Relaxed structures: Ga2AlAs3

In Ga2AlAs3, every As atom was replaced by P or Sb. Each began in the structure of Ga2AlAs3, and the atoms and the lattice relaxed within its symmetry.

Ga2AlP3 (I-4m2), held on the lattice of Ga2AlAs3, relaxed in PBEsol (VASP):
{"group": "I-4m2", "cell": {"a": 4.011, "c": 16.981}, "sites": [["Al", "2a", 0, 0, 0], ["Ga", "4e", 0, 0, 0.3331], ["P", "2c", 0, 0.5, 0.25], ["P", "4f", 0, 0.5, 0.5833]]}
